Relaxed structures: Ga4As3Sb

Films of Ga4As3Sb with (010) faces were cut to different thicknesses. Each has the bulk's composition, and bare surfaces. Indices refer to the conventional cell of the ordered crystal (Cm). On the hexagonal axes of the simpler crystal in which As and Sb aren't told apart, (010) is of the type {11-20}. The in-plane lattice was held at the bulk's, and all atoms relaxed.

Ga4As3Sb (Cm), relaxed in PBEsol (GPAW):
{"group": "Cm", "cell": {"a": 15.212, "b": 4.09, "c": 7.075, "beta": 117.67}, "sites": [["As", "2a", 0.059, 0.5, 0.2268], ["As", "2a", 0.0666, 0, 0.734], ["As", "2a", 0.3129, 0.5, 0.1479], ["Ga", "2a", 0.0075, 0.5, 0.8391], ["Ga", "2a", 0.2423, 0.5, 0.3972], ["Ga", "2a", 0.2505, 0, 0.9271], ["Ga", "2a", 0.4994, 0.5, 0.3362], ["Sb", "2a", 0.3137, 0, 0.6437]]}

The (010) surface of Ga4As3Sb (Cm), 4.1 Å film, relaxed in PBEsol (GPAW):
16
Lattice="13.4726 -0.0005 0 -0.0057 7.0752 0 0 0 15.0458" pbc="T T F"
Sb 11.066 1.092 5.932
As 1.045 5.998 6.302
As 4.345 1.064 6.436
As 7.645 5.99 6.373
Ga 13.395 0.921 7.101
Ga 9.951 6.125 7.123
Ga 6.608 0.907 7.316
Ga 3.209 6.202 7.38
Ga 9.948 2.664 7.666
Ga 13.342 4.444 7.729
Ga 3.217 2.588 7.923
Ga 6.656 4.459 7.945
As 11.079 4.601 8.61
As 0.911 2.453 8.673
As 7.784 2.46 8.744
Sb 4.327 4.63 9.113

The (010) surface of Ga4As3Sb (Cm), 6.1 Å film, relaxed in PBEsol (GPAW):
24
Lattice="13.4726 -0.0005 0 -0.0057 7.0752 0 0 0 17.0916" pbc="T T F"
Sb 10.955 1.453 6.131
As 4.262 1.255 6.311
As 7.643 5.735 6.336
As 0.834 5.798 6.326
Ga 13.369 0.878 6.926
Ga 3.152 6.252 6.879
Ga 9.947 6.252 6.921
Ga 6.569 0.759 6.954
Ga 3.486 2.063 8.546
Ga 10.191 2.324 8.546
As 0.982 2.408 8.546
As 7.664 2.353 8.546
Sb 4.334 4.594 8.546
As 11.057 4.73 8.546
Ga 6.989 4.802 8.546
Ga 0.154 4.861 8.546
Ga 6.569 0.759 10.137
Ga 13.369 0.878 10.166
Ga 3.152 6.252 10.212
Ga 9.947 6.252 10.17
As 4.262 1.255 10.781
As 7.643 5.735 10.756
As 0.834 5.798 10.766
Sb 10.955 1.453 10.96

The (010) surface of Ga4As3Sb (Cm), 8.2 Å film, relaxed in PBEsol (GPAW):
32
Lattice="13.4726 -0.0005 0 -0.0057 7.0752 0 0 0 19.1374" pbc="T T F"
Sb 10.956 1.343 6.006
As 4.25 1.259 6.333
As 0.833 5.818 6.353
As 7.628 5.805 6.406
Ga 13.315 0.857 6.994
Ga 3.112 6.307 6.999
Ga 9.93 6.258 7.032
Ga 6.516 0.779 7.085
Ga 10.129 2.355 8.314
Ga 3.444 2.178 8.485
As 0.953 2.38 8.548
Ga 0.111 4.766 8.481
Ga 6.914 4.766 8.517
As 7.642 2.381 8.565
Sb 4.283 4.673 8.64
As 11.039 4.674 8.55
Sb 11.022 1.135 10.498
As 4.305 1.137 10.587
Ga 0.18 1.228 10.62
As 0.903 5.919 10.572
As 7.686 5.917 10.589
Ga 6.85 1.228 10.657
Ga 10.178 5.715 10.653
Ga 3.39 5.893 10.823
Ga 3.196 2.72 12.105
Ga 9.851 2.769 12.138
Ga 13.249 4.316 12.052
Ga 6.575 4.395 12.144
As 0.895 2.268 12.731
As 7.572 2.28 12.784
As 10.983 4.797 12.804
Sb 4.217 4.881 13.131

The (010) surface of Ga4As3Sb (Cm), 10.2 Å film, relaxed in PBEsol (GPAW):
40
Lattice="13.4726 -0.0005 0 -0.0057 7.0752 0 0 0 21.1832" pbc="T T F"
Sb 10.938 1.393 6.067
As 4.231 1.262 6.343
As 0.782 5.825 6.373
As 7.627 5.789 6.408
Ga 3.085 6.297 6.926
Ga 13.295 0.87 7.027
Ga 9.916 6.282 7.029
Ga 6.497 0.754 7.075
Ga 10.111 2.375 8.385
Ga 3.429 2.158 8.508
Sb 4.284 4.633 8.492
As 11.024 4.696 8.541
Ga 0.082 4.781 8.514
Ga 6.908 4.757 8.523
As 0.945 2.403 8.568
As 7.621 2.37 8.555
As 4.292 1.119 10.592
Ga 0.15 1.207 10.592
Ga 6.827 1.156 10.592
Sb 10.995 1.229 10.592
Ga 10.169 5.805 10.592
As 0.874 5.908 10.592
Ga 3.357 5.909 10.592
As 7.68 5.871 10.592
As 0.945 2.403 12.615
As 7.621 2.37 12.629
As 11.024 4.696 12.642
Ga 3.429 2.158 12.675
Sb 4.284 4.633 12.691
Ga 0.082 4.781 12.669
Ga 6.908 4.757 12.66
Ga 10.111 2.375 12.798
Ga 6.497 0.754 14.108
Ga 13.295 0.87 14.156
Ga 9.916 6.282 14.154
Ga 3.085 6.297 14.257
As 4.231 1.262 14.84
As 0.782 5.825 14.81
As 7.627 5.789 14.776
Sb 10.938 1.393 15.117
